Relaxed structures: SrCu4Sn2

Biaxial strain was applied to SrCu4Sn2 in the (001) plane. Positive strain is tensile. The atoms and the rest of the lattice relaxed, so that the only stress is the imposed one.

SrCu4Sn2 (I4/mcm), relaxed in r2SCAN:
{"group": "I4/mcm", "cell": {"a": 8.184, "c": 7.737}, "sites": [["Cu", "16l", 0.1331, 0.3669, 0.3396], ["Sn", "8h", 0.163, 0.337, 0], ["Sr", "4a", 0, 0, 0.25]]}

SrCu4Sn2 (I4/mcm), relaxed in HSE12s:
{"group": "I4/mcm", "cell": {"a": 8.249, "c": 7.844}, "sites": [["Cu", "16l", 0.1363, 0.3637, 0.3386], ["Sn", "8h", 0.1598, 0.3402, 0], ["Sr", "4a", 0, 0, 0.25]]}

SrCu4Sn2 (I4/mcm), relaxed in HSE06:
{"group": "I4/mcm", "cell": {"a": 8.232, "c": 7.815}, "sites": [["Cu", "16l", 0.1361, 0.3639, 0.3387], ["Sn", "8h", 0.1603, 0.3397, 0], ["Sr", "4a", 0, 0, 0.25]]}

SrCu4Sn2 (I4/mcm), -1.2% biaxial strain in the (001) plane, relaxed in r2SCAN:
{"group": "I4/mcm", "cell": {"a": 8.085, "c": 7.81}, "sites": [["Cu", "16l", 0.1331, 0.3669, 0.3394], ["Sn", "8h", 0.1632, 0.3368, 0], ["Sr", "4a", 0, 0, 0.25]]}

SrCu4Sn2 (I4/mcm), -1.2% biaxial strain in the (001) plane, relaxed in PBEsol:
{"group": "I4/mcm", "cell": {"a": 7.992, "c": 7.791}, "sites": [["Cu", "16l", 0.1344, 0.3656, 0.3384], ["Sn", "8h", 0.1624, 0.3376, 0], ["Sr", "4a", 0, 0, 0.25]]}

SrCu4Sn2 (I4/mcm), -1.2% biaxial strain in the (001) plane, relaxed in HSE12s:
{"group": "I4/mcm", "cell": {"a": 8.152, "c": 7.911}, "sites": [["Cu", "16l", 0.1364, 0.3636, 0.3381], ["Sn", "8h", 0.1599, 0.3401, 0], ["Sr", "4a", 0, 0, 0.25]]}

SrCu4Sn2 (I4/mcm), -1.2% biaxial strain in the (001) plane, relaxed in HSE06:
{"group": "I4/mcm", "cell": {"a": 8.134, "c": 7.886}, "sites": [["Cu", "16l", 0.136, 0.364, 0.3383], ["Sn", "8h", 0.1604, 0.3396, 0], ["Sr", "4a", 0, 0, 0.25]]}

SrCu4Sn2 (I4/mcm), +1.2% biaxial strain in the (001) plane, relaxed in r2SCAN:
{"group": "I4/mcm", "cell": {"a": 8.281, "c": 7.691}, "sites": [["Cu", "16l", 0.133, 0.367, 0.3398], ["Sn", "8h", 0.1629, 0.3371, 0], ["Sr", "4a", 0, 0, 0.25]]}

SrCu4Sn2 (I4/mcm), +1.2% biaxial strain in the (001) plane, relaxed in PBEsol:
{"group": "I4/mcm", "cell": {"a": 8.186, "c": 7.667}, "sites": [["Cu", "16l", 0.1342, 0.3658, 0.339], ["Sn", "8h", 0.1622, 0.3378, 0], ["Sr", "4a", 0, 0, 0.25]]}

SrCu4Sn2 (I4/mcm), +1.2% biaxial strain in the (001) plane, relaxed in HSE12s:
{"group": "I4/mcm", "cell": {"a": 8.35, "c": 7.801}, "sites": [["Cu", "16l", 0.1365, 0.3635, 0.3389], ["Sn", "8h", 0.1593, 0.3407, 0], ["Sr", "4a", 0, 0, 0.25]]}

SrCu4Sn2 (I4/mcm), +1.2% biaxial strain in the (001) plane, relaxed in HSE06:
{"group": "I4/mcm", "cell": {"a": 8.332, "c": 7.771}, "sites": [["Cu", "16l", 0.1363, 0.3637, 0.3389], ["Sn", "8h", 0.1597, 0.3403, 0], ["Sr", "4a", 0, 0, 0.25]]}

SrCu4Sn2 (I4/mcm), +2.4% biaxial strain in the (001) plane, relaxed in r2SCAN:
{"group": "I4/mcm", "cell": {"a": 8.379, "c": 7.659}, "sites": [["Cu", "16l", 0.1326, 0.3674, 0.3399], ["Sn", "8h", 0.1629, 0.3371, 0], ["Sr", "4a", 0, 0, 0.25]]}

SrCu4Sn2 (I4/mcm), +2.4% biaxial strain in the (001) plane, relaxed in PBEsol:
{"group": "I4/mcm", "cell": {"a": 8.283, "c": 7.628}, "sites": [["Cu", "16l", 0.1339, 0.3661, 0.3392], ["Sn", "8h", 0.1622, 0.3378, 0], ["Sr", "4a", 0, 0, 0.25]]}

SrCu4Sn2 (I4/mcm), +2.4% biaxial strain in the (001) plane, relaxed in HSE12s:
{"group": "I4/mcm", "cell": {"a": 8.449, "c": 7.773}, "sites": [["Cu", "16l", 0.1365, 0.3635, 0.3391], ["Sn", "8h", 0.1589, 0.3411, 0], ["Sr", "4a", 0, 0, 0.25]]}

SrCu4Sn2 (I4/mcm), +2.4% biaxial strain in the (001) plane, relaxed in HSE06:
{"group": "I4/mcm", "cell": {"a": 8.431, "c": 7.741}, "sites": [["Cu", "16l", 0.1364, 0.3636, 0.339], ["Sn", "8h", 0.1592, 0.3408, 0], ["Sr", "4a", 0, 0, 0.25]]}

SrCu4Sn2 (I4/mcm), +2.4% biaxial strain in the (001) plane, other dimensions held, relaxed in r2SCAN:
{"group": "I4/mcm", "cell": {"a": 8.379, "c": 7.738}, "sites": [["Cu", "16l", 0.1318, 0.3682, 0.3402], ["Sn", "8h", 0.1633, 0.3367, 0], ["Sr", "4a", 0, 0, 0.25]]}

SrCu4Sn2 (I4/mcm), +2.4% biaxial strain in the (001) plane, other dimensions held, relaxed in PBEsol:
{"group": "I4/mcm", "cell": {"a": 8.283, "c": 7.728}, "sites": [["Cu", "16l", 0.133, 0.367, 0.3395], ["Sn", "8h", 0.1627, 0.3373, 0], ["Sr", "4a", 0, 0, 0.25]]}

SrCu4Sn2 (I4/mcm), +2.4% biaxial strain in the (001) plane, other dimensions held, relaxed in HSE12s:
{"group": "I4/mcm", "cell": {"a": 8.449, "c": 7.841}, "sites": [["Cu", "16l", 0.1361, 0.3639, 0.3392], ["Sn", "8h", 0.1591, 0.3409, 0], ["Sr", "4a", 0, 0, 0.25]]}

SrCu4Sn2 (I4/mcm), +2.4% biaxial strain in the (001) plane, other dimensions held, relaxed in HSE06:
{"group": "I4/mcm", "cell": {"a": 8.431, "c": 7.812}, "sites": [["Cu", "16l", 0.1359, 0.3641, 0.3392], ["Sn", "8h", 0.1595, 0.3405, 0], ["Sr", "4a", 0, 0, 0.25]]}
